Computed properties of Zr2TiGa2 (P4/mbm)

The starting structure is a calculated one from the Alexandria database (agm003024565).

r2SCAN: meta-GGA DFT (our DFT code), gave the structure
HSE06: hybrid DFT (our DFT code), at the r2SCAN geometry
PBEsol: plane-wave DFT (our DFT code), relaxed for itself

Computing times, on virtual CPUs of a shared AMD EPYC server
Method | k-points | One run
r2SCAN (our DFT code) | 5×5×9 | 80 s on 1 CPU
r2SCAN (VASP) | 5×5×9 | not given
PBEsol (our DFT code) | 5×5×9 | 50 s on 1 CPU
r2SCAN+SOC (VASP) | 5×5×9 | not given
r2SCAN+D3(BJ)-ATM (our DFT code) | 5×5×9 | 74 s on 1 CPU
HSE06 (our DFT code) | 5×5×9 | 53 s on 12 CPUs
PBEsol+DMFT (w2dynamics) | 10×6×6 | not given
One run is the wall time to compute the 10-atom cell from scratch, at fixed geometry with those k-points, plus any analysis of its bands, orbitals and charges, which differs between methods. DMFT's k-points and times are for primitive cells, which can have fewer atoms, and one run covers its bands and all the iterations of its loop.

r2SCAN tends to overstate a metal's moments. HSE06 tends to make a metal's bands too wide and its moments too large, so a GGA is often nearer to measurement. The density of states is a broadened average over interpolated bands, and can be 20% or more from the value at the Fermi level itself. Bulk Zr2TiGa2 was computed with parallel spins. At its relaxed geometry under PBEsol, one antiparallel start ends within 15 meV per magnetic atom, so the true order is left open. That test may not hold for r2SCAN, which finds much larger moments.

{"space_group": "P4/mbm (No. 127)", "abc_angstrom": [7.064, 7.064, 3.806], "angles": [90, 90, 90], "sites": [["Ti", "2b", 0, 0, 0.5], ["Ga", "4h", 0.1252, 0.3748, 0.5], ["Zr", "4g", 0.323, 0.177, 0]]}

At 0 K, PBEsol finds no imaginary vibration at the zone centre.

Property | Method and value
Formation energy (eV/atom) | r2SCAN gives −0.619, PBEsol gives −0.547
Spin moment per atom (μB) | r2SCAN gives 0.44, HSE06 gives 0.46, PBEsol gives 0.21
Volume per atom (Å³) | r2SCAN gives 18.99, PBEsol gives 18.39
Bulk modulus (GPa) | PBEsol gives 123
Density of states at E_F (states/eV per atom) | r2SCAN gives 0.45, HSE06 gives 0.34, PBEsol gives 1.09
Shear modulus (GPa) | PBEsol gives 78

It has no band gap in r2SCAN, and the states at the Fermi level are mainly Zr d and Ti d. It has none in HSE06 either. r2SCAN-L in the program VASP has no result, as it failed a test of convergence. Dynamical mean-field theory (PBEsol+DMFT in w2dynamics; U = 3.7 eV and J = 0.57 eV on Ti d) describes the paramagnet at 600 K. Such results depend on U and J. The paramagnet is a metal whose quasiparticles are damped, so its mass enhancement is rough. It has a mass enhancement of 1.4 and unscreened d moments of up to 0.7 μB.